Relaxed structures: PtSeTe

A uniaxial stress strained PtSeTe along [11-20]. Positive strain is tensile. The atoms and the rest of the lattice relaxed, so that the only stress is the imposed one.

PtSeTe (P3m1), -2.4% uniaxial strain along [11-20], relaxed in PBEsol (VASP):
{"group": "Cm", "cell": {"a": 6.831, "b": 3.821, "c": 4.996, "beta": 90.94}, "sites": [["Pt", "2a", 0.4999, 0.5, 0.0095], ["Se", "2a", 0.3333, 0, 0.2603], ["Te", "2a", 0.1667, 0.5, 0.7302]]}

PtSeTe (P3m1), -1.2% uniaxial strain along [11-20], relaxed in PBEsol (VASP):
{"group": "Cm", "cell": {"a": 6.807, "b": 3.868, "c": 4.962, "beta": 90.45}, "sites": [["Pt", "2a", 0.4999, 0.5, 0.0095], ["Se", "2a", "1/3", 0, 0.2601], ["Te", "2a", 0.1667, 0.5, 0.7304]]}

PtSeTe (P3m1), +1.2% uniaxial strain along [11-20], relaxed in PBEsol (VASP):
{"group": "Cm", "cell": {"a": 6.756, "b": 3.962, "c": 4.907, "beta": 90.44}, "sites": [["Pt", "2a", 0.4999, 0.5, 0.0094], ["Se", "2a", 0.1668, 0.5, 0.2595], ["Te", "2a", 0.3333, 0, 0.731]]}

PtSeTe (P3m1), +2.4% uniaxial strain along [11-20], relaxed in PBEsol (VASP):
{"group": "Cm", "cell": {"a": 6.732, "b": 4.009, "c": 4.881, "beta": 90.87}, "sites": [["Pt", "2a", 0.4998, 0.5, 0.0094], ["Se", "2a", 0.1669, 0.5, 0.2593], ["Te", "2a", 0.3333, 0, 0.7313]]}

PtSeTe (P3m1), +2.4% uniaxial strain along [11-20], other dimensions held, relaxed in PBEsol (VASP):
{"group": "Cm", "cell": {"a": 6.782, "b": 4.009, "c": 4.933, "beta": 90.0}, "sites": [["Pt", "2a", 0.4997, 0.5, 0.9909], ["Se", "2a", 0.1651, 0.5, 0.7438], ["Te", "2a", 0.3352, 0, 0.2653]]}
